Relaxed structures: PtSi

The amount of Ga in PtSi was varied, by putting it in place of one Si atom in cells of 32, 16 and 8 atoms. In each cell the atoms and the lattice relaxed.

PtSi (Pnma), relaxed in LAK (VASP):
{"group": "Pnma", "cell": {"a": 5.695, "b": 3.616, "c": 5.998}, "sites": [["Pt", "4c", 0.0134, 0.75, 0.1959], ["Si", "4c", 0.1754, 0.25, 0.421]]}

Ga substituting for Si in PtSi (Pnma), 6.25% Ga, relaxed in r2SCAN (VASP):
32
Lattice="-5.6034 0 -5.967 5.6163 0 -5.9792 5.6099 -7.2219 -0.0061" pbc="T T T"
Pt 0.032 -0.893 -10.796
Pt 2.861 -4.518 -10.134
Si 6.642 -6.319 -9.473
Si 1.003 -2.699 -9.44
Si 4.61 -4.53 -8.463
Si -0.999 -0.886 -8.457
Pt 2.756 -6.319 -7.844
Pt 8.41 -6.319 -7.813
Pt 2.775 -2.739 -7.781
Pt 5.635 -6.319 -7.188
Pt -0.03 -2.711 -7.138
Pt 5.579 -2.706 -7.144
Si 7.426 -4.508 -6.479
Si 1.816 -0.909 -6.473
Si 1.822 -4.539 -6.448
Si -3.787 -0.877 -6.442
Si 9.426 -6.319 -5.499
Si -1.796 -2.697 -5.478
Si 3.813 -2.719 -5.484
Ga 3.829 -6.319 -5.446
Pt 0.025 -4.523 -4.823
Pt 5.669 -4.483 -4.819
Pt 0.059 -0.933 -4.813
Pt 2.855 -0.899 -4.161
Pt 2.8 -4.437 -4.102
Pt -2.81 -0.98 -4.096
Si 6.6 -6.319 -3.51
Si 0.996 -2.718 -3.467
Si 4.61 -4.508 -2.52
Si -1 -0.909 -2.514
Pt 2.769 -2.677 -1.808
Pt 5.571 -6.319 -1.183

Ga substituting for Si in PtSi (Pnma), 12.5% Ga, relaxed in r2SCAN (VASP):
16
Lattice="-5.6114 3.5999 0.0096 5.6114 3.5999 -0.0096 0.0102 -3.5999 -6.0041" pbc="T T T"
Ga -1.776 0.9 -5.475
Si 3.83 0.9 -5.523
Pt 0.047 -0.934 -4.843
Pt 0.047 2.734 -4.843
Pt 2.815 2.622 -4.139
Pt -2.797 2.778 -4.129
Si -4.565 0.9 -3.493
Si 0.974 0.9 -3.506
Si -1.011 2.724 -2.518
Si 4.601 2.676 -2.528
Pt -2.817 0.9 -1.831
Pt 2.741 0.9 -1.839
Pt -0.049 0.9 -1.191
Pt 0.019 4.5 -1.222
Si -3.795 2.702 -0.472
Si 1.816 2.698 -0.481

Ga substituting for Si in PtSi (Pnma), 25% Ga, relaxed in r2SCAN (VASP):
8
Lattice="0 -3.5917 0 -5.606 0 0.0122 0.013 0 -6.055" pbc="T T T"
Ga -1.762 -2.694 -5.531
Pt -5.549 -0.898 -4.871
Pt -2.827 -0.898 -4.122
Si -4.583 -2.694 -3.53
Si -1.023 -0.898 -2.553
Pt -2.843 -2.694 -1.84
Pt -0.002 -2.694 -1.265
Si -3.783 -0.898 -0.458

Ga substituting for Si in PtSi (Pnma), 25% Ga, relaxed in LAK (VASP):
8
Lattice="0 -3.5815 0 -5.6991 0 0.0104 0.0111 0 -6.1321" pbc="T T T"
Ga -1.799 -2.686 -5.619
Pt -5.609 -0.895 -4.934
Pt -2.857 -0.895 -4.158
Si -4.657 -2.686 -3.562
Si -1.027 -0.895 -2.624
Pt -2.934 -2.686 -1.83
Pt -0.04 -2.686 -1.328
Si -3.828 -0.895 -0.433
